Relaxed structures: Li2TiF6

One point defect at a time was put into Li2TiF6: Li vacancy; F vacancy. The perfect cell has 27 atoms. Its lattice was held, and the atoms relaxed.

Li2TiF6 (P-31m), relaxed in r2SCAN+D3(BJ)-ATM:
{"group": "P-31m", "cell": {"a": 4.835, "c": 4.418}, "sites": [["F", "6k", 0, 0.3162, 0.2535], ["Li", "2c", "1/3", "2/3", 0], ["Ti", "1b", 0, 0, 0.5]]}

A neutral Li vacancy in Li2TiF6 (P-31m), 27-atom cell, spin-polarized, relaxed in r2SCAN:
{"group": "R32", "cell": {"a": 8.41, "c": 13.287}, "sites": [["F", "18f", 0.0968, 0.5626, 0.0799], ["F", "18f", 0.0993, 0.5533, 0.4132], ["F", "18f", 0.1053, 0.8822, 0.0848], ["Li", "6c", 0, 0, 0.1763], ["Li", "9e", 0, 0.3192, 0.5], ["Ti", "9d", 0, 0.6783, 0]]}

A neutral Li vacancy in Li2TiF6 (P-31m), 27-atom cell, spin-polarized, relaxed in PBEsol:
{"group": "R32", "cell": {"a": 8.462, "c": 13.295}, "sites": [["F", "18f", 0.0958, 0.5638, 0.0796], ["F", "18f", 0.0981, 0.5529, 0.4127], ["F", "18f", 0.1045, 0.8812, 0.0849], ["Li", "6c", 0, 0, 0.177], ["Li", "9e", 0, 0.3172, 0.5], ["Ti", "9d", 0, 0.6788, 0]]}

A neutral Li vacancy in Li2TiF6 (P-31m), 27-atom cell, spin-polarized, relaxed in r2SCAN+D3(BJ)-ATM:
{"group": "R32", "cell": {"a": 8.375, "c": 13.253}, "sites": [["F", "18f", 0.0979, 0.5625, 0.0801], ["F", "18f", 0.0999, 0.5533, 0.4134], ["F", "18f", 0.1056, 0.8828, 0.0848], ["Li", "6c", 0, 0, 0.1759], ["Li", "9e", 0, 0.3195, 0.5], ["Ti", "9d", 0, 0.6779, 0]]}

A neutral F vacancy in Li2TiF6 (P-31m), 27-atom cell, spin-polarized, relaxed in r2SCAN:
26
Lattice="4.8558 0 4.4288 -2.4279 4.2052 4.4288 -2.4279 -4.2052 4.4288" pbc="T T T"
Ti -0.337 0 2.416
F 0.833 -1.289 3.202
F 0.833 1.289 3.202
F 3.304 0 3.283
F -1.62 -2.887 3.384
F -1.62 2.887 3.384
F -1.784 0 3.47
Li -2.47 -1.468 4.572
Li -2.47 1.468 4.572
F -0.704 -1.336 5.505
F 1.588 0 5.549
F -0.704 1.336 5.505
Ti 0.042 0 6.634
F 0.758 -1.338 7.738
F -1.53 0 7.709
F 0.758 1.338 7.738
Li -2.293 -1.524 8.659
Li -2.293 1.524 8.659
Li 0.019 -2.823 8.821
Li 0.019 2.823 8.821
F 1.655 -2.892 9.971
F -0.78 -1.328 9.967
F 1.544 0 10.025
F -0.78 1.328 9.967
F 1.655 2.892 9.971
Ti 0.001 0 11.087

A neutral F vacancy in Li2TiF6 (P-31m), 27-atom cell, spin-polarized, relaxed in PBEsol:
26
Lattice="4.8855 0 4.4317 -2.4428 4.231 4.4317 -2.4428 -4.231 4.4317" pbc="T T T"
Ti -0.258 0 2.357
F 0.825 -1.281 3.221
F 0.825 1.281 3.221
F 3.318 0 3.286
F -1.641 -2.922 3.399
F -1.723 0 3.435
F -1.641 2.922 3.399
Li -2.474 -1.449 4.531
Li -2.474 1.449 4.531
F -0.718 -1.345 5.52
F 1.58 0 5.546
F -0.718 1.345 5.52
Ti 0.037 0 6.642
F -1.543 0 7.723
F 0.764 -1.334 7.755
F 0.764 1.334 7.755
Li -2.319 -1.531 8.665
Li -2.319 1.531 8.665
Li 0.015 -2.83 8.843
Li 0.015 2.83 8.843
F 1.659 -2.92 9.986
F -0.788 -1.331 9.985
F 1.538 0 10.031
F -0.788 1.331 9.985
F 1.659 2.92 9.986
Ti -0.005 0 11.095

A neutral F vacancy in Li2TiF6 (P-31m), 27-atom cell, spin-polarized, relaxed in r2SCAN+D3(BJ)-ATM:
26
Lattice="4.835 0 4.4178 -2.4175 4.1873 4.4178 -2.4175 -4.1873 4.4178" pbc="T T T"
Ti -0.331 0 2.407
F 0.836 -1.286 3.192
F 0.836 1.286 3.192
F 3.287 0 3.278
F -1.61 -2.87 3.377
F -1.61 2.87 3.377
F -1.78 0 3.457
Li -2.46 -1.46 4.555
Li -2.46 1.46 4.555
F -0.705 -1.335 5.489
F 1.586 0 5.534
F -0.705 1.335 5.489
Ti 0.04 0 6.618
F 0.757 -1.337 7.721
F -1.53 0 7.693
F 0.757 1.337 7.721
Li -2.284 -1.518 8.642
Li -2.284 1.518 8.642
Li 0.019 -2.811 8.803
Li 0.019 2.811 8.803
F 1.646 -2.874 9.946
F -0.782 -1.326 9.941
F -0.782 1.326 9.941
F 1.646 2.874 9.946
F 1.542 0 9.999
Ti 0.001 0 11.06
